Relaxed structures: ZrSnSe4

One point defect at a time was put into ZrSnSe4: Se vacancy (next to 3 Sn); Sn-on-Zr antisite; Sn vacancy. The perfect cell has 24 atoms. Its lattice was held, and the atoms relaxed.

A neutral Se vacancy (next to 3 Sn) in ZrSnSe4 (P-3m1), 24-atom cell, relaxed in PBE+D3(BJ) (VASP):
23
Lattice="7.5757 0 0 -3.7879 6.5608 0 0 0 12.0936" pbc="T T T"
Sn 3.784 0 0.03
Sn -0.003 0.277 0.538
Se 3.784 2.217 1.569
Se -1.753 5.199 1.649
Se 1.746 5.199 1.649
Se 1.886 1.049 4.42
Se 5.683 1.049 4.42
Se -0.003 4.296 4.479
Se 3.784 4.313 4.467
Zr 1.894 3.221 6.048
Zr 5.675 3.221 6.048
Zr -0.003 6.508 5.995
Zr 3.784 6.502 6.013
Se -0.003 2.117 7.614
Se 3.784 2.112 7.611
Se -1.892 5.433 7.592
Se 1.885 5.433 7.592
Se -0.003 4.392 10.416
Se 1.888 1.143 10.544
Se 5.681 1.143 10.544
Se 3.784 4.829 10.51
Sn 2.051 3.402 11.851
Sn 5.518 3.402 11.851

A neutral Sn-on-Zr antisite in ZrSnSe4 (P-3m1), 24-atom cell, relaxed in PBE+D3(BJ) (VASP):
{"group": "P-3m1", "cell": {"a": 7.576, "c": 12.094}, "sites": [["Se", "2d", "1/3", "2/3", 0.3689], ["Se", "2d", "1/3", "2/3", 0.8661], ["Se", "6i", 0.1669, 0.3338, 0.1329], ["Se", "6i", 0.1698, 0.3397, 0.6321], ["Sn", "1a", 0, 0, 0], ["Sn", "1b", 0, 0, 0.5], ["Sn", "3e", 0, 0.5, 0], ["Zr", "3f", 0, 0.5, 0.5]]}

A neutral Sn vacancy in ZrSnSe4 (P-3m1), 24-atom cell, relaxed in PBE+D3(BJ) (VASP):
23
Lattice="7.5757 0 0 -3.7879 6.5608 0 0 0 12.0936" pbc="T T T"
Se -0.003 0.701 1.411
Se 1.864 5.731 1.531
Se 3.583 2.306 1.563
Se -1.102 4.649 1.681
Se 1.979 1.203 4.471
Se 5.785 1.233 4.472
Se 0.1 4.476 4.527
Se 3.896 4.492 4.484
Zr 3.874 0.121 6.03
Zr 0.084 0.099 6.059
Zr -1.813 3.392 6.095
Zr 1.995 3.384 6.067
Se 3.88 2.292 7.626
Se 1.981 5.589 7.621
Se 0.099 2.292 7.652
Se -1.793 5.601 7.652
Se -0.043 4.45 10.322
Se 5.284 1.107 10.414
Se 3.732 4.623 10.409
Se 0.939 0.918 11.325
Sn 5.494 3.298 11.758
Sn 1.926 3.571 11.933
Sn 3.523 0.066 12.085
